Tetragonal LaYNi2S6 from first principles

This crystal was derived from LaYTi2O6 (P4/mmm; itself made from LaTiO3 by substitution) by replacing Ti by Ni, then replacing O by S.

Method
Structure relaxed by PBE in the program Quantum ESPRESSO. Also run on that structure: r2SCAN (VASP). Relaxed separately: the machine-learned potential PET-MAD-S 1.6.

Computing times, on virtual CPUs of a shared server
Method | k-points | One run
PBE (Quantum ESPRESSO) | 7×7×3 | 1.9 min on 8 CPUs
r2SCAN (VASP) | 7×7×3 | not given
PET-MAD-S 1.6 | n/a | under 1 s on 1 CPU
One run is the wall time to compute the 10-atom cell from scratch, at fixed geometry with those k-points, plus any analysis of its bands, orbitals and charges, which differs between methods.

A machine-learned potential finds that this structure, once disturbed, distorts and gains at least 188 meV per atom. The density of states is a broadened average over interpolated bands, and can be 20% or more from the value at the Fermi level itself. The properties listed below are for a state with no moment on Ni. The formation energy's elemental references include the S8 molecule.

Properties
Property | Method and value
Formation energy (eV/atom) | PBE gives −0.936
Volume per atom (Å³) | PBE gives 18.39, PET-MAD-S 1.6 gives 17.88
Density of states at E_F (states/eV per atom) | PBE gives 0.55, r2SCAN gives 0.49

It has no band gap in PBE, and the states at the Fermi level are mainly S p and Ni d.

Stability
At 0 K, PET-MAD-S 1.6 finds it unstable against strain.

Structure
data_LaYNi2S6
_symmetry_space_group_name_H-M 'P4/mmm'
_symmetry_Int_Tables_number 123
_cell_length_a 4.491
_cell_length_b 4.491
_cell_length_c 9.121
_cell_angle_alpha 90
_cell_angle_beta 90
_cell_angle_gamma 90
loop_
_atom_site_label
_atom_site_fract_x
_atom_site_fract_y
_atom_site_fract_z
S1 0 0.5 0.2258
S2 0.5 0.5 0
S3 0.5 0.5 0.5
Ni1 0.5 0.5 0.2583
Y1 0 0 0
La1 0 0 0.5